Ge3Sn3Pb2 (C2)

Ge3Sn3Pb2 was built from Ge3Si5 (Fmm2; itself made from Si by substitution) by replacing Si by Sn, then replacing 40% of the Sn by Pb in an ordered pattern.

Structure relaxed by r2SCAN in the program VASP. Relaxed separately: the machine-learned potential SevenNet-l3i5.

Computing times, on virtual CPUs of a shared AMD EPYC server
Method | k-points | One run
r2SCAN (VASP) | 6×6×6 | 2.5 min on 12 CPUs
SevenNet-l3i5 | n/a | under 1 s on 1 CPU
One run is the wall time to compute the 8-atom cell from scratch, at fixed geometry with those k-points, plus any analysis of its bands, orbitals and charges, which differs between methods.

The density of states is a broadened average over interpolated bands, and can be 20% or more from the value at the Fermi level itself.

Property | Method and value
Formation energy (eV/atom) | r2SCAN gives 0.132, SevenNet-l3i5 gives 0.117
Volume per atom (Å³) | r2SCAN gives 31.83, SevenNet-l3i5 gives 33.24
Bulk modulus (GPa) | SevenNet-l3i5 gives 40
Density of states within 0.4 eV of E_F (states/eV per atom) | r2SCAN gives 0.13

It has no band gap in r2SCAN.

At 0 K, SevenNet-l3i5 finds no imaginary vibration in a supercell of 64 atoms. In r2SCAN it is unstable against its elements.

data_Ge3Sn3Pb2
_symmetry_space_group_name_H-M 'C2'
_symmetry_Int_Tables_number 5
_cell_length_a 8.946
_cell_length_b 12.682
_cell_length_c 6.337
_cell_angle_alpha 90
_cell_angle_beta 134.9
_cell_angle_gamma 90
loop_
_atom_site_label
_atom_site_fract_x
_atom_site_fract_y
_atom_site_fract_z
Pb1 0 0.6328 0.5
Sn1 0.237 0.4953 0.4639
Sn2 0 0.134 0.5
Pb2 0 0.8688 0
Ge1 0 0.3655 0
Ge2 0.2714 0.7542 0.0089